Relaxed structures: InGa4AlAs6

In InGa4AlAs6, every As atom was replaced by N, P or Sb. Each began in the structure of InGa4AlAs6, and the atoms and the lattice relaxed within its symmetry.

InGa4AlAs6 (P3m1), relaxed in r2SCAN (VASP):
{"group": "P3m1", "cell": {"a": 4.047, "c": 20.066}, "sites": [["Al", "1a", 0, 0, 0.8331], ["As", "1a", 0, 0, 0.2822], ["As", "1a", 0, 0, 0.6295], ["As", "1a", 0, 0, 0.9561], ["As", "1c", "2/3", "1/3", 0.1198], ["As", "1c", "2/3", "1/3", 0.466], ["As", "1c", "2/3", "1/3", 0.7933], ["Ga", "1a", 0, 0, 0.1601], ["Ga", "1a", 0, 0, 0.5064], ["Ga", "1c", "2/3", "1/3", 0.6703], ["Ga", "1c", "2/3", "1/3", 0.997], ["In", "1c", "2/3", "1/3", 0.3344]]}

InGa4AlAs6 (P3m1), relaxed in PBEsol (VASP):
{"group": "P3m1", "cell": {"a": 4.042, "c": 20.035}, "sites": [["Al", "1a", 0, 0, 0.833], ["As", "1a", 0, 0, 0.2824], ["As", "1a", 0, 0, 0.6293], ["As", "1a", 0, 0, 0.9563], ["As", "1c", "2/3", "1/3", 0.1201], ["As", "1c", "2/3", "1/3", 0.4659], ["As", "1c", "2/3", "1/3", 0.7928], ["Ga", "1a", 0, 0, 0.1603], ["Ga", "1a", 0, 0, 0.5063], ["Ga", "1c", "2/3", "1/3", 0.6699], ["Ga", "1c", "2/3", "1/3", 0.9972], ["In", "1c", "2/3", "1/3", 0.3346]]}

InGa4AlN6 (P3m1), relaxed in r2SCAN (VASP):
{"group": "P3m1", "cell": {"a": 3.229, "c": 15.846}, "sites": [["Al", "1a", 0, 0, 0.833], ["Ga", "1a", 0, 0, 0.1552], ["Ga", "1a", 0, 0, 0.5111], ["Ga", "1c", "2/3", "1/3", 0.6743], ["Ga", "1c", "2/3", "1/3", 0.9924], ["In", "1c", "2/3", "1/3", 0.3338], ["N", "1a", 0, 0, 0.2769], ["N", "1a", 0, 0, 0.6345], ["N", "1a", 0, 0, 0.9519], ["N", "1c", "2/3", "1/3", 0.1157], ["N", "1c", "2/3", "1/3", 0.4715], ["N", "1c", "2/3", "1/3", 0.7978]]}

InGa4AlN6 (P3m1), relaxed in PBEsol (VASP):
{"group": "P3m1", "cell": {"a": 3.223, "c": 15.825}, "sites": [["Al", "1a", 0, 0, 0.8329], ["Ga", "1a", 0, 0, 0.1554], ["Ga", "1a", 0, 0, 0.5108], ["Ga", "1c", "2/3", "1/3", 0.6739], ["Ga", "1c", "2/3", "1/3", 0.9927], ["In", "1c", "2/3", "1/3", 0.3341], ["N", "1a", 0, 0, 0.2769], ["N", "1a", 0, 0, 0.6341], ["N", "1a", 0, 0, 0.9524], ["N", "1c", "2/3", "1/3", 0.1159], ["N", "1c", "2/3", "1/3", 0.4714], ["N", "1c", "2/3", "1/3", 0.7974]]}

InGa4AlP6 (P3m1), relaxed in r2SCAN (VASP):
{"group": "P3m1", "cell": {"a": 3.895, "c": 19.325}, "sites": [["Al", "1a", 0, 0, 0.8331], ["Ga", "1a", 0, 0, 0.1598], ["Ga", "1a", 0, 0, 0.5068], ["Ga", "1c", "2/3", "1/3", 0.6702], ["Ga", "1c", "2/3", "1/3", 0.997], ["In", "1c", "2/3", "1/3", 0.3345], ["P", "1a", 0, 0, 0.2816], ["P", "1a", 0, 0, 0.6296], ["P", "1a", 0, 0, 0.9561], ["P", "1c", "2/3", "1/3", 0.1197], ["P", "1c", "2/3", "1/3", 0.4664], ["P", "1c", "2/3", "1/3", 0.793]]}

InGa4AlP6 (P3m1), relaxed in PBEsol (VASP):
{"group": "P3m1", "cell": {"a": 3.886, "c": 19.267}, "sites": [["Al", "1a", 0, 0, 0.8331], ["Ga", "1a", 0, 0, 0.1599], ["Ga", "1a", 0, 0, 0.5066], ["Ga", "1c", "2/3", "1/3", 0.6699], ["Ga", "1c", "2/3", "1/3", 0.9971], ["In", "1c", "2/3", "1/3", 0.3347], ["P", "1a", 0, 0, 0.2818], ["P", "1a", 0, 0, 0.6295], ["P", "1a", 0, 0, 0.9564], ["P", "1c", "2/3", "1/3", 0.1199], ["P", "1c", "2/3", "1/3", 0.4664], ["P", "1c", "2/3", "1/3", 0.7927]]}

InGa4AlSb6 (P3m1), relaxed in r2SCAN (VASP):
{"group": "P3m1", "cell": {"a": 4.377, "c": 21.71}, "sites": [["Al", "1a", 0, 0, 0.8331], ["Ga", "1a", 0, 0, 0.1612], ["Ga", "1a", 0, 0, 0.5054], ["Ga", "1c", "2/3", "1/3", 0.6691], ["Ga", "1c", "2/3", "1/3", 0.9978], ["In", "1c", "2/3", "1/3", 0.3345], ["Sb", "1a", 0, 0, 0.2836], ["Sb", "1a", 0, 0, 0.6285], ["Sb", "1a", 0, 0, 0.9569], ["Sb", "1c", "2/3", "1/3", 0.1208], ["Sb", "1c", "2/3", "1/3", 0.465], ["Sb", "1c", "2/3", "1/3", 0.7921]]}

InGa4AlSb6 (P3m1), relaxed in PBEsol (VASP):
{"group": "P3m1", "cell": {"a": 4.363, "c": 21.625}, "sites": [["Al", "1a", 0, 0, 0.833], ["Ga", "1a", 0, 0, 0.161], ["Ga", "1a", 0, 0, 0.5054], ["Ga", "1c", "2/3", "1/3", 0.6688], ["Ga", "1c", "2/3", "1/3", 0.9977], ["In", "1c", "2/3", "1/3", 0.3351], ["Sb", "1a", 0, 0, 0.2835], ["Sb", "1a", 0, 0, 0.6285], ["Sb", "1a", 0, 0, 0.9571], ["Sb", "1c", "2/3", "1/3", 0.1208], ["Sb", "1c", "2/3", "1/3", 0.4652], ["Sb", "1c", "2/3", "1/3", 0.7919]]}

InGa4AlP6 (P3m1), held on the lattice of InGa4AlAs6, relaxed in r2SCAN (VASP):
{"group": "P3m1", "cell": {"a": 4.045, "c": 20.059}, "sites": [["Al", "1a", 0, 0, "5/6"], ["Ga", "1a", 0, 0, 0.1601], ["Ga", "1a", 0, 0, 0.5066], ["Ga", "1c", "2/3", "1/3", 0.6705], ["Ga", "1c", "2/3", "1/3", 0.997], ["In", "1c", "2/3", "1/3", 0.3331], ["P", "1a", 0, 0, 0.2823], ["P", "1a", 0, 0, 0.6297], ["P", "1a", 0, 0, 0.9561], ["P", "1c", "2/3", "1/3", 0.1198], ["P", "1c", "2/3", "1/3", 0.466], ["P", "1c", "2/3", "1/3", 0.7935]]}

InGa4AlP6 (P3m1), held on the lattice of InGa4AlAs6, relaxed in PBEsol (VASP):
{"group": "P3m1", "cell": {"a": 4.042, "c": 20.036}, "sites": [["Al", "1a", 0, 0, 0.8331], ["Ga", "1a", 0, 0, 0.1604], ["Ga", "1a", 0, 0, 0.5064], ["Ga", "1c", "2/3", "1/3", 0.6701], ["Ga", "1c", "2/3", "1/3", 0.9972], ["In", "1c", "2/3", "1/3", 0.3333], ["P", "1a", 0, 0, 0.2826], ["P", "1a", 0, 0, 0.6295], ["P", "1a", 0, 0, 0.9563], ["P", "1c", "2/3", "1/3", 0.1201], ["P", "1c", "2/3", "1/3", 0.466], ["P", "1c", "2/3", "1/3", 0.793]]}
